Cubic Li8Se3O from first principles

This crystal was built from Li2O (Fm-3m) by replacing 75% of the O by S in an ordered pattern, then replacing S by Se.

VASP relaxed the cell in PBE, with PBE PAW potentials (Li_sv, O, Se), a 520 eV cutoff, Gaussian smearing of 0.02 eV. That geometry also served for the hybrid HSE06@PBE (GPAW). A copy was also relaxed with the machine-learned potential MACE-MPA-0.

A machine-learned potential finds that this structure, once disturbed, distorts and gains at least 38 meV per atom. The HSE06@PBE k-mesh misses a band edge, which was reached by a step of 0.20 eV along the PBE bands.

The crystal is cubic (Pm-3m). Its primitive cell in extended XYZ format, in Å:
12
Lattice="0 -5.6885 0 0 0 5.6885 -5.6885 0 0" pbc="T T T"
Li -1.304 -1.54 4.148
Li -4.385 -1.54 1.54
Li -4.385 -4.148 4.148
Li -1.304 -4.148 1.54
Li -4.385 -4.148 1.54
Li -1.304 -4.148 4.148
Li -1.304 -1.54 1.54
Li -4.385 -1.54 4.148
Se 0 0 0
Se -2.844 0 2.844
Se -2.844 -2.844 0
O 0 -2.844 2.844

Property | Method and value
Band gap (eV) | PBE gives 2.43, HSE06@PBE gives 3.32
Formation energy (eV/atom) | PBE gives −1.310, MACE-MPA-0 gives −1.303
Volume per atom (Å³) | PBE gives 15.34, MACE-MPA-0 gives 15.58
Mean static permittivity | PBE gives 27.4
Harmonic-mean electron mass (m_e) | PBE gives 0.420
Mean electronic permittivity | PBE gives 4.22

In PBE the gap is nearly direct; the valence edge is mainly Se p.

At 0 K, PBE finds it unstable against strain.

Computing times, on virtual CPUs of a shared Intel Xeon (Granite Rapids) server
Method | k-points | One run
PBE (VASP) | 5×5×5 | not given
r2SCAN (our DFT code) | 5×5×5 | 37 s on 1 CPU
HSE06@PBE (GPAW) | 3×3×3 | not given
MACE-MPA-0 | n/a | under 1 s on 1 CPU
One run is the wall time to compute the 12-atom cell from scratch, at fixed geometry with those k-points, plus any analysis of its bands, orbitals and charges, which differs between methods.